Relaxed structures: Ba2Pd3AgIn4

One point defect at a time was put into Ba2Pd3AgIn4: Pd vacancy (4-fold site); Ba vacancy. The perfect cell has 30 atoms. Its lattice was held, and the atoms relaxed.

Ba2Pd3AgIn4 (C222), relaxed in PBEsol:
{"group": "C222", "cell": {"a": 6.772, "b": 6.782, "c": 10.636}, "sites": [["Ag", "2b", 0, 0.5, 0], ["Ba", "4k", 0.25, 0.25, 0.7572], ["In", "2c", 0, 0.5, 0.5], ["In", "2d", 0, 0, 0.5], ["In", "4k", 0.25, 0.25, 0.1239], ["Pd", "2a", 0, 0, 0], ["Pd", "4k", 0.25, 0.25, 0.3762]]}

A neutral Pd vacancy (4-fold site) in Ba2Pd3AgIn4 (C222), 30-atom cell, relaxed in r2SCAN:
{"group": "C222", "cell": {"a": 6.933, "b": 20.813, "c": 10.504}, "sites": [["Ag", "2b", 0, 0.5, 0], ["Ag", "4g", 0, 0.1714, 0], ["Ba", "4k", 0.25, 0.25, 0.7532], ["Ba", "8l", 0.2464, 0.081, 0.238], ["In", "2c", 0, 0.5, 0.5], ["In", "2d", 0, 0, 0.5], ["In", "4h", 0, 0.1638, 0.5], ["In", "4h", 0, 0.3375, 0.5], ["In", "4k", 0.25, 0.25, 0.1338], ["In", "8l", 0.2468, 0.4136, 0.8837], ["Pd", "4g", 0, 0.3264, 0], ["Pd", "4k", 0.25, 0.25, 0.3896], ["Pd", "8l", 0.2487, 0.0815, 0.6264]]}

A neutral Pd vacancy (4-fold site) in Ba2Pd3AgIn4 (C222), 30-atom cell, relaxed in PBEsol:
{"group": "C222", "cell": {"a": 6.782, "b": 20.317, "c": 10.636}, "sites": [["Ag", "2b", 0, 0.5, 0], ["Ag", "4g", 0, 0.1757, 0], ["Ba", "4k", 0.25, 0.25, 0.7487], ["Ba", "8l", 0.2487, 0.419, 0.2394], ["In", "2c", 0, 0.5, 0.5], ["In", "2d", 0, 0, 0.5], ["In", "4h", 0, 0.1619, 0.5], ["In", "4h", 0, 0.3392, 0.5], ["In", "4k", 0.25, 0.25, 0.1403], ["In", "8l", 0.2439, 0.0859, 0.8875], ["Pd", "4g", 0, 0.3265, 0], ["Pd", "4k", 0.25, 0.25, 0.391], ["Pd", "8l", 0.248, 0.0805, 0.6334]]}

A neutral Ba vacancy in Ba2Pd3AgIn4 (C222), 30-atom cell, relaxed in r2SCAN:
29
Lattice="4.9022 4.9022 0 0 0 10.5039 4.9072 -9.8095 0" pbc="T T T"
Pd 4.906 -4.906 0.004
Ag 7.357 -2.454 0.001
Ag 2.518 -2.224 0.04
Pd 4.669 -0.11 0.023
Pd 0.235 0.109 0.023
Ag 2.386 2.222 0.04
In 7.556 -5.052 1.21
In 7.157 0.143 1.21
In 2.452 -0.001 1.673
Ba 4.863 -7.272 2.524
Ba 4.948 -2.539 2.524
Pd 2.528 -4.98 3.906
Pd 7.283 -4.831 3.906
Pd 2.452 -0.001 4.289
In 2.318 -2.543 5.128
In 4.994 0.131 5.119
In 2.586 2.541 5.128
In 4.812 4.77 5.119
In 4.906 -4.906 5.304
In 7.357 -2.454 5.291
Pd 4.97 -7.422 6.397
Pd 4.841 -2.389 6.397
Pd 4.903 2.45 6.662
Ba 2.452 -0.001 7.863
Ba 7.407 -4.948 8.001
Ba 7.306 0.039 8.001
In 4.894 -7.319 9.138
In 4.917 -2.492 9.138
In 4.903 2.45 9.449

A neutral Ba vacancy in Ba2Pd3AgIn4 (C222), 30-atom cell, relaxed in PBEsol:
29
Lattice="4.7953 4.7953 0 0 0 10.6361 4.7856 -9.581 0" pbc="T T T"
Pd 4.789 -4.789 0.032
Ag 7.187 -2.391 0.018
Ag 2.408 -2.084 0.038
Pd 4.486 -0.047 0.024
Pd 0.306 0.051 0.024
Ag 2.384 2.087 0.038
In 7.412 -4.971 1.174
In 6.961 0.188 1.174
In 2.396 0.002 1.82
Ba 4.733 -7.085 2.534
Ba 4.845 -2.493 2.534
Pd 2.48 -4.879 3.849
Pd 7.098 -4.699 3.849
Pd 2.396 0.002 4.402
In 7.256 -7.051 5.219
In 9.449 -4.853 5.212
In 2.322 -2.526 5.219
In 4.924 0.071 5.212
In 4.789 -4.789 5.344
In 7.187 -2.391 5.335
Pd 4.825 -7.221 6.581
Pd 4.753 -2.356 6.581
Pd 4.794 2.399 6.697
Ba 2.396 0.002 7.902
Ba 7.197 -4.799 8.104
Ba 7.176 0.017 8.104
In 4.797 -7.172 9.299
In 4.78 -2.406 9.299
In 4.794 2.399 9.444
